Relaxed structures: SnBiSbTe4

Biaxial strain was applied to a sheet of SnBiSbTe4 in its plane. Positive strain is tensile. Only the atoms relaxed in the strained cells.

A sheet of SnBiSbTe4, relaxed in r2SCAN (VASP):
7
Lattice="-2.1935 -3.7993 0 4.387 0 0 0 0 24.1869" pbc="T T F"
Te 0 0 6.509
Sb 2.194 -1.266 8.141
Te 0 -2.533 10.115
Sn 0 0 11.993
Te 2.194 -1.266 13.885
Bi 0 -2.533 15.97
Te 0 0 17.681

A sheet of SnBiSbTe4, relaxed in LDA (CP2K):
7
Lattice="-2.1558 -3.734 0 4.3117 0 0 0 0 24.1869" pbc="T T F"
Te 0 0 6.566
Sb 2.156 -1.245 8.211
Te 0 -2.489 10.161
Sn 0 0 12
Te 2.156 -1.245 13.845
Bi 0 -2.489 15.896
Te 0 0 17.614

A sheet of SnBiSbTe4, -1.5% biaxial strain in its plane, relaxed in PBEsol (VASP):
7
Lattice="-2.133 -3.6945 0 4.2661 0 0 0 0 24.1869" pbc="T T F"
Te 0 0 6.464
Sb 2.133 -1.232 8.132
Te 0 -2.463 10.101
Sn 0 0 11.993
Te 2.133 -1.232 13.893
Bi 0 -2.463 15.979
Te 0 0 17.732

A sheet of SnBiSbTe4, +1.5% biaxial strain in its plane, relaxed in PBEsol (VASP):
7
Lattice="-2.198 -3.8071 0 4.396 0 0 0 0 24.1869" pbc="T T F"
Te 0 0 6.634
Sb 2.198 -1.269 8.243
Te 0 -2.538 10.156
Sn 0 0 11.993
Te 2.198 -1.269 13.843
Bi 0 -2.538 15.868
Te 0 0 17.558

A sheet of SnBiSbTe4, +3% biaxial strain in its plane, relaxed in PBEsol (VASP):
7
Lattice="-2.2305 -3.8633 0 4.461 0 0 0 0 24.1869" pbc="T T F"
Te 0 0 6.717
Sb 2.23 -1.288 8.297
Te 0 -2.576 10.182
Sn 0 0 11.993
Te 2.23 -1.288 13.818
Bi 0 -2.576 15.815
Te 0 0 17.472

A sheet of SnBiSbTe4, +3% biaxial strain in its plane, relaxed in r2SCAN (VASP):
7
Lattice="-2.2593 -3.9132 0 4.5186 0 0 0 0 24.1869" pbc="T T F"
Te 0 0 6.669
Sb 2.259 -1.304 8.243
Te 0 -2.609 10.167
Sn 0 0 11.993
Te 2.259 -1.304 13.838
Bi 0 -2.609 15.868
Te 0 0 17.516

A sheet of SnBiSbTe4, +3% biaxial strain in its plane, relaxed in LDA (CP2K):
7
Lattice="-2.2205 -3.846 0 4.441 0 0 0 0 24.1869" pbc="T T F"
Te 0 0 6.723
Sb 2.22 -1.282 8.313
Te 0 -2.564 10.212
Sn 0 0 12.001
Te 2.22 -1.282 13.8
Bi 0 -2.564 15.792
Te 0 0 17.451
